Relaxed structures: ScCuSe2

In ScCuSe2, every Cu atom was replaced by Li or Au. Each began in the structure of ScCuSe2, and the atoms and the lattice relaxed within its symmetry.

ScCuSe2 (P-3m1), relaxed in vdW-DF3-opt2 (Quantum ESPRESSO):
{"group": "P-3m1", "cell": {"a": 3.789, "c": 6.099}, "sites": [["Cu", "1a", 0, 0, 0], ["Sc", "1b", 0, 0, 0.5], ["Se", "2d", "1/3", "2/3", 0.239]]}

ScLiSe2 (P-3m1), relaxed in HSE06 (VASP):
{"group": "P-3m1", "cell": {"a": 3.818, "c": 6.507}, "sites": [["Li", "1a", 0, 0, 0], ["Sc", "1b", 0, 0, 0.5], ["Se", "2d", "1/3", "2/3", 0.2585]]}

ScLiSe2 (P-3m1), relaxed in PBEsol (VASP):
{"group": "P-3m1", "cell": {"a": 3.779, "c": 6.435}, "sites": [["Li", "1a", 0, 0, 0], ["Sc", "1b", 0, 0, 0.5], ["Se", "2d", "1/3", "2/3", 0.2556]]}

ScLiSe2 (P-3m1), relaxed in vdW-DF3-opt2 (Quantum ESPRESSO):
{"group": "P-3m1", "cell": {"a": 3.802, "c": 6.461}, "sites": [["Li", "1a", 0, 0, 0], ["Sc", "1b", 0, 0, 0.5], ["Se", "2d", "1/3", "2/3", 0.2558]]}

ScAuSe2 (P-3m1), unstable to distortion according to a learned potential, relaxed in PBEsol (VASP):
{"group": "P-3m1", "cell": {"a": 3.901, "c": 6.284}, "sites": [["Au", "1a", 0, 0, 0], ["Sc", "1b", 0, 0, 0.5], ["Se", "2d", "1/3", "2/3", 0.2575]]}

ScAuSe2 (P-3m1), unstable to distortion according to a learned potential, relaxed in r2SCAN (VASP):
{"group": "P-3m1", "cell": {"a": 3.944, "c": 6.409}, "sites": [["Au", "1a", 0, 0, 0], ["Sc", "1b", 0, 0, 0.5], ["Se", "2d", "1/3", "2/3", 0.2625]]}

ScAuSe2 (P-3m1), unstable to distortion according to a learned potential, relaxed in vdW-DF3-opt2 (Quantum ESPRESSO):
{"group": "P-3m1", "cell": {"a": 3.933, "c": 6.358}, "sites": [["Au", "1a", 0, 0, 0], ["Sc", "1b", 0, 0, 0.5], ["Se", "2d", "1/3", "2/3", 0.2617]]}
